Relaxed structures: Fe2Si

In Fe2Si, one Fe atom in 24 (next to 2 Fe and 6 Si) was replaced by Mo or Sn. All runs used one cell of 36 atoms, in which the atoms and the lattice relaxed.

Fe2Si (P-3m1), spin-polarized, relaxed in BEEF-vdW (VASP):
{"group": "P-3m1", "cell": {"a": 3.929, "c": 4.841}, "sites": [["Fe", "1a", 0, 0, 0], ["Fe", "1b", 0, 0, 0.5], ["Fe", "2d", "1/3", "2/3", 0.1782], ["Si", "2d", "1/3", "2/3", 0.68]]}

Mo substituting for Fe (next to 2 Fe and 6 Si) in Fe2Si (P-3m1), 1 in 24, spin-polarized, relaxed in r2SCAN (VASP) (doubtful: the cells may be in different spin or electronic states, so their differences needn't come from the stated change):
{"group": "P-31m", "cell": {"a": 6.905, "c": 9.854}, "sites": [["Fe", "1b", 0, 0, 0.5], ["Fe", "2c", "1/3", "2/3", 0], ["Fe", "2d", "1/3", "2/3", 0.5], ["Fe", "2e", 0, 0, 0.2575], ["Fe", "4h", "1/3", "2/3", 0.2515], ["Fe", "6k", 0, 0.3354, 0.8441], ["Fe", "6k", 0, 0.3355, 0.3484], ["Mo", "1a", 0, 0, 0], ["Si", "6k", 0, 0.3312, 0.5955], ["Si", "6k", 0, 0.3375, 0.1035]]}

Mo substituting for Fe (next to 2 Fe and 6 Si) in Fe2Si (P-3m1), 1 in 24, spin-polarized, relaxed in PBEsol (VASP):
{"group": "P-31m", "cell": {"a": 6.77, "c": 9.634}, "sites": [["Fe", "1b", 0, 0, 0.5], ["Fe", "2c", "1/3", "2/3", 0], ["Fe", "2d", "1/3", "2/3", 0.5], ["Fe", "2e", 0, 0, 0.2553], ["Fe", "4h", "1/3", "2/3", 0.251], ["Fe", "6k", 0, 0.3336, 0.8356], ["Fe", "6k", 0, 0.3337, 0.341], ["Mo", "1a", 0, 0, 0], ["Si", "6k", 0, 0.3333, 0.5896], ["Si", "6k", 0, 0.3435, 0.0949]]}

Mo substituting for Fe (next to 2 Fe and 6 Si) in Fe2Si (P-3m1), 1 in 24, spin-polarized, relaxed in BEEF-vdW (VASP):
{"group": "P-31m", "cell": {"a": 6.85, "c": 9.768}, "sites": [["Fe", "1b", 0, 0, 0.5], ["Fe", "2c", "1/3", "2/3", 0], ["Fe", "2d", "1/3", "2/3", 0.5], ["Fe", "2e", 0, 0, 0.2556], ["Fe", "4h", "1/3", "2/3", 0.251], ["Fe", "6k", 0, 0.3322, 0.8368], ["Fe", "6k", 0, 0.3341, 0.3417], ["Mo", "1a", 0, 0, 0], ["Si", "6k", 0, 0.3331, 0.5899], ["Si", "6k", 0, 0.344, 0.0955]]}

Sn substituting for Fe (next to 2 Fe and 6 Si) in Fe2Si (P-3m1), 1 in 24, spin-polarized, relaxed in r2SCAN (VASP) (doubtful: the cells may be in different spin or electronic states, so their differences needn't come from the stated change):
{"group": "P-31m", "cell": {"a": 6.953, "c": 9.812}, "sites": [["Fe", "1b", 0, 0, 0.5], ["Fe", "2c", "1/3", "2/3", 0], ["Fe", "2d", "1/3", "2/3", 0.5], ["Fe", "2e", 0, 0, 0.2647], ["Fe", "4h", "1/3", "2/3", 0.2496], ["Fe", "6k", 0, 0.3132, 0.8423], ["Fe", "6k", 0, 0.3414, 0.3482], ["Si", "6k", 0, 0.3255, 0.5996], ["Si", "6k", 0, 0.3705, 0.1019], ["Sn", "1a", 0, 0, 0]]}

Sn substituting for Fe (next to 2 Fe and 6 Si) in Fe2Si (P-3m1), 1 in 24, spin-polarized, relaxed in PBEsol (VASP):
{"group": "P-31m", "cell": {"a": 6.816, "c": 9.669}, "sites": [["Fe", "1a", 0, 0, 0], ["Fe", "2c", "1/3", "2/3", 0], ["Fe", "2d", "1/3", "2/3", 0.5], ["Fe", "2e", 0, 0, 0.2389], ["Fe", "4h", "1/3", "2/3", 0.2467], ["Fe", "6k", 0, 0.319, 0.3379], ["Fe", "6k", 0, 0.3358, 0.8416], ["Si", "6k", 0, 0.3332, 0.09], ["Si", "6k", 0, 0.3635, 0.6014], ["Sn", "1b", 0, 0, 0.5]]}

Sn substituting for Fe (next to 2 Fe and 6 Si) in Fe2Si (P-3m1), 1 in 24, spin-polarized, relaxed in BEEF-vdW (VASP):
{"group": "P-31m", "cell": {"a": 6.908, "c": 9.812}, "sites": [["Fe", "1a", 0, 0, 0], ["Fe", "2c", "1/3", "2/3", 0], ["Fe", "2d", "1/3", "2/3", 0.5], ["Fe", "2e", 0, 0, 0.2358], ["Fe", "4h", "1/3", "2/3", 0.2475], ["Fe", "6k", 0, 0.3164, 0.3394], ["Fe", "6k", 0, 0.3366, 0.8426], ["Si", "6k", 0, 0.333, 0.0905], ["Si", "6k", 0, 0.3666, 0.6023], ["Sn", "1b", 0, 0, 0.5]]}
